Relaxed structures: TaWB

In TaWB, a fraction x of the Ta atoms was replaced by Mo. Every composition used one cell of 12 atoms with 4 of these sites, and the atoms and the lattice relaxed.

TaWB (P4/mbm), relaxed in r2SCAN:
{"group": "P4/mbm", "cell": {"a": 5.648, "c": 4.858}, "sites": [["B", "4e", 0, 0, 0.288], ["Ta", "4g", 0.1746, 0.6746, 0], ["W", "4h", 0.1674, 0.3326, 0.5]]}

Ta3MoW4B4 (Amm2), relaxed in PBEsol:
{"group": "Amm2", "cell": {"a": 4.826, "b": 7.91, "c": 7.898}, "sites": [["B", "8f", 0.2784, 0.2496, 0.2505], ["Mo", "2a", 0, 0, 0.3231], ["Ta", "2a", 0, 0, 0.6685], ["Ta", "4d", 0, 0.1736, 0.9995], ["W", "2b", 0.5, 0, 0.1712], ["W", "2b", 0.5, 0, 0.8336], ["W", "4e", 0.5, 0.168, 0.5012]]}

TaMoW2B2 (Cmmm), relaxed in PBEsol:
{"group": "Cmmm", "cell": {"a": 7.868, "b": 7.878, "c": 4.8}, "sites": [["B", "8m", 0.25, 0.25, 0.2744], ["Mo", "4g", 0.1726, 0, 0], ["Ta", "4i", 0, 0.3252, 0], ["W", "4h", 0.1697, 0.5, 0.5], ["W", "4j", 0, 0.1676, 0.5]]}

TaMo3W4B4 (Amm2), unstable to distortion according to a learned potential, relaxed in PBEsol:
{"group": "Amm2", "cell": {"a": 4.775, "b": 7.831, "c": 7.839}, "sites": [["B", "8f", 0.2626, 0.2487, 0.2509], ["Mo", "2a", 0, 0, 0.3241], ["Mo", "4d", 0, 0.17, 0.9988], ["Ta", "2a", 0, 0, 0.6673], ["W", "2b", 0.5, 0, 0.1709], ["W", "2b", 0.5, 0, 0.8327], ["W", "4e", 0.5, 0.1707, 0.5019]]}

MoWB (P4/mbm), relaxed in r2SCAN:
{"group": "P4/mbm", "cell": {"a": 5.546, "c": 4.761}, "sites": [["B", "4e", 0, 0, 0.2535], ["Mo", "4g", 0.1689, 0.6689, 0], ["W", "4h", 0.1705, 0.3295, 0.5]]}
